Relaxed structures: Y2Ge

One point defect at a time was put into Y2Ge: Ge vacancy (site 1 of 2); Ge vacancy (site 2 of 2); Y vacancy (12-fold site). The perfect cell has 27 atoms. Its lattice was held, and the atoms relaxed.

Y2Ge (P31m), relaxed in r2SCAN:
{"group": "P31m", "cell": {"a": 7.92, "c": 4.269}, "sites": [["Ge", "1a", 0, 0, 0.0001], ["Ge", "2b", "1/3", "2/3", 0.4999], ["Y", "3c", 0, 0.2661, 0.5], ["Y", "3c", 0, 0.5995, 0]]}

Y2Ge (P31m), relaxed in PBEsol:
{"group": "P31m", "cell": {"a": 7.844, "c": 4.169}, "sites": [["Ge", "1a", 0, 0, 0.0001], ["Ge", "2b", "1/3", "2/3", 0.5], ["Y", "3c", 0, 0.2662, 0.5], ["Y", "3c", 0, 0.5969, 0]]}

A neutral Ge vacancy (site 1 of 2) in Y2Ge (P31m), 27-atom cell, relaxed in r2SCAN:
{"group": "R3m", "cell": {"a": 13.718, "c": 12.806}, "sites": [["Ge", "3a", 0, 0, 0.327], ["Ge", "3a", 0, 0, 0.6721], ["Ge", "18c", 0.0007, 0.332, 0.5001], ["Y", "9b", 0.0871, 0.1742, 0.5004], ["Y", "9b", 0.0875, 0.175, 0.8428], ["Y", "9b", 0.0896, 0.1792, 0.1571], ["Y", "9b", 0.1936, 0.3872, 0.6691], ["Y", "9b", 0.1996, 0.3992, 0.337], ["Y", "9b", 0.2013, 0.4025, 0.9936]]}

A neutral Ge vacancy (site 1 of 2) in Y2Ge (P31m), 27-atom cell, relaxed in PBEsol:
{"group": "R3m", "cell": {"a": 13.587, "c": 12.508}, "sites": [["Ge", "3a", 0, 0, 0.3243], ["Ge", "3a", 0, 0, 0.6735], ["Ge", "18c", 0.001, 0.3319, 0.5004], ["Y", "9b", 0.0857, 0.1714, 0.8476], ["Y", "9b", 0.0863, 0.1726, 0.4997], ["Y", "9b", 0.089, 0.178, 0.1531], ["Y", "9b", 0.1907, 0.3814, 0.6714], ["Y", "9b", 0.1987, 0.3974, 0.3368], ["Y", "9b", 0.2008, 0.4017, 0.9912]]}

A neutral Ge vacancy (site 2 of 2) in Y2Ge (P31m), 27-atom cell, relaxed in r2SCAN:
{"group": "R3", "cell": {"a": 13.718, "c": 12.806}, "sites": [["Ge", "3a", 0, 0, 0.4903], ["Ge", "3a", 0, 0, 0.8376], ["Ge", "9b", 0.0012, 0.6653, 0.8356], ["Ge", "9b", 0.0048, 0.3337, 0.9992], ["Y", "9b", 0.0807, 0.2297, 0.1708], ["Y", "9b", 0.0826, 0.2428, 0.501], ["Y", "9b", 0.0859, 0.5086, 0.4949], ["Y", "9b", 0.1871, 0.737, 0.0108], ["Y", "9b", 0.1939, 0.7345, 0.6571], ["Y", "9b", 0.1961, 0.7349, 0.3324]]}

A neutral Ge vacancy (site 2 of 2) in Y2Ge (P31m), 27-atom cell, relaxed in PBEsol:
{"group": "R3", "cell": {"a": 13.587, "c": 12.508}, "sites": [["Ge", "3a", 0, 0, 0.1672], ["Ge", "3a", 0, 0, 0.8271], ["Ge", "9b", 0.0001, 0.3396, 0.9994], ["Ge", "9b", 0.001, 0.67, 0.5021], ["Y", "9b", 0.0792, 0.2282, 0.5049], ["Y", "9b", 0.0829, 0.2439, 0.8352], ["Y", "9b", 0.0855, 0.5079, 0.8266], ["Y", "9b", 0.1884, 0.7352, 0.3459], ["Y", "9b", 0.1942, 0.7311, 0.9891], ["Y", "9b", 0.1943, 0.7323, 0.6653]]}

A neutral Y vacancy (12-fold site) in Y2Ge (P31m), 27-atom cell, relaxed in r2SCAN:
26
Lattice="-7.9199 0 -4.2685 3.96 6.8589 -4.2685 3.96 -6.8589 -4.2685" pbc="T T T"
Y -0.97 -1.732 -10.794
Y 1.985 -0.026 -10.794
Y -2.247 3.891 -8.75
Y -2.387 -4.038 -8.574
Y 1.546 -2.677 -8.607
Y 4.691 0.048 -8.574
Y -3.114 0.046 -8.515
Y 1.517 2.72 -8.515
Ge -0.011 0.02 -8.443
Y 2.856 -4.946 -6.561
Ge -0.048 -4.618 -6.383
Ge 4.023 -2.267 -6.383
Ge -3.852 -2.233 -6.419
Ge 3.86 2.22 -6.419
Ge -3.981 2.305 -6.436
Ge -0.005 4.6 -6.436
Y -0.984 -1.846 -6.309
Y 2.09 -0.071 -6.309
Y -5.84 -0.047 -6.349
Y -1.064 1.844 -6.271
Y 2.96 5.034 -6.349
Ge 3.831 -6.636 -4.345
Y -3.211 -0.035 -4.266
Y 1.636 2.763 -4.266
Ge 0.019 -0.033 -4.216
Y 1.715 -2.971 -3.996

A neutral Y vacancy (12-fold site) in Y2Ge (P31m), 27-atom cell, relaxed in PBEsol:
26
Lattice="-7.8442 0 -4.1695 3.9221 6.7933 -4.1695 3.9221 -6.7933 -4.1695" pbc="T T T"
Y -0.925 -1.699 -10.621
Y 1.933 -0.048 -10.621
Y -2.135 3.699 -8.544
Y -2.364 -3.94 -8.403
Y 1.538 -2.663 -8.445
Y 4.594 0.078 -8.403
Y -3.09 0.028 -8.318
Ge -0.005 0.008 -8.277
Y 1.52 2.69 -8.318
Y 2.804 -4.857 -6.457
Ge -0.081 -4.584 -6.284
Ge -3.795 -2.189 -6.276
Ge 4.011 -2.222 -6.284
Ge -3.941 2.247 -6.278
Ge 3.794 2.192 -6.276
Ge 0.025 4.537 -6.278
Y -0.938 -1.837 -6.154
Y 2.06 -0.106 -6.154
Y -5.827 -0.059 -6.089
Y -1.033 1.788 -6.112
Y 2.965 5.017 -6.089
Ge 3.633 -6.293 -4.167
Y -3.174 -0.049 -4.158
Y 1.629 2.724 -4.158
Ge 0.034 -0.059 -4.069
Y 1.734 -3.004 -3.888
